Relaxed structures: Ta4Rh3

One point defect at a time was put into Ta4Rh3: Rh vacancy; Ta vacancy (15-fold site). The perfect cell has 28 atoms. Its lattice was held, and the atoms relaxed.

A neutral Rh vacancy in Ta4Rh3 (P6/mmm), 28-atom cell, relaxed in r2SCAN:
{"group": "C2/m", "cell": {"a": 10.274, "b": 9.896, "c": 10.274, "beta": 120.0}, "sites": [["Rh", "2b", 0, 0.5, 0], ["Rh", "2c", 0, 0, 0.5], ["Rh", "2d", 0, 0.5, 0.5], ["Rh", "4i", 0.2382, 0, 0.2428], ["Rh", "4i", 0.2393, 0, 0.9956], ["Rh", "4i", 0.2486, 0.5, 0.2498], ["Rh", "4i", 0.2491, 0.5, 0.4987], ["Ta", "8j", 0, 0.1264, 0.7481], ["Ta", "8j", 0.0007, 0.3736, 0.2504], ["Ta", "8j", 0.1662, 0.251, 0.5825], ["Ta", "8j", 0.17, 0.2487, 0.0858]]}

A neutral Rh vacancy in Ta4Rh3 (P6/mmm), 28-atom cell, relaxed in PBEsol:
{"group": "C2/m", "cell": {"a": 10.218, "b": 9.856, "c": 10.218, "beta": 120.0}, "sites": [["Rh", "2a", 0, 0, 0], ["Rh", "2b", 0, 0.5, 0], ["Rh", "2d", 0, 0.5, 0.5], ["Rh", "4i", 0.2388, 0, 0.743], ["Rh", "4i", 0.2394, 0, 0.4957], ["Rh", "4i", 0.2489, 0.5, 0.7499], ["Rh", "4i", 0.2493, 0.5, 0.9989], ["Ta", "8j", 0.0002, 0.3736, 0.7502], ["Ta", "8j", 0.0002, 0.1264, 0.2489], ["Ta", "8j", 0.1662, 0.2508, 0.0826], ["Ta", "8j", 0.1689, 0.2487, 0.5852]]}

A neutral Ta vacancy (15-fold site) in Ta4Rh3 (P6/mmm), 28-atom cell, relaxed in r2SCAN:
{"group": "Fmm2", "cell": {"a": 9.896, "b": 10.274, "c": 17.796}, "sites": [["Rh", "8b", 0.25, 0.25, 0.4992], ["Rh", "8d", 0.2433, 0, 0.751], ["Rh", "16e", 0.2344, 0.1249, 0.8743], ["Rh", "16e", 0.2467, 0.1252, 0.6247], ["Ta", "4a", 0, 0, 0.1698], ["Ta", "4a", 0, 0, 0.6671], ["Ta", "4a", 0, 0, 0.8345], ["Ta", "8c", 0, 0.2462, 0.417], ["Ta", "8c", 0, 0.2479, 0.0827], ["Ta", "8d", 0.1236, 0, 0.0034], ["Ta", "8d", 0.1248, 0, 0.5014], ["Ta", "16e", 0.1243, 0.2473, 0.2475]]}

A neutral Ta vacancy (15-fold site) in Ta4Rh3 (P6/mmm), 28-atom cell, relaxed in PBEsol:
{"group": "Fmm2", "cell": {"a": 9.856, "b": 10.218, "c": 17.698}, "sites": [["Rh", "8b", 0.25, 0.25, 0.4993], ["Rh", "8d", 0.2427, 0, 0.751], ["Rh", "16e", 0.2349, 0.1249, 0.8744], ["Rh", "16e", 0.2474, 0.1251, 0.6248], ["Ta", "4a", 0, 0, 0.1701], ["Ta", "4a", 0, 0, 0.6669], ["Ta", "4a", 0, 0, 0.8343], ["Ta", "8c", 0, 0.2451, 0.4164], ["Ta", "8c", 0, 0.2479, 0.0826], ["Ta", "8d", 0.1237, 0, 0.0031], ["Ta", "8d", 0.1249, 0, 0.5014], ["Ta", "16e", 0.1244, 0.2476, 0.2478]]}
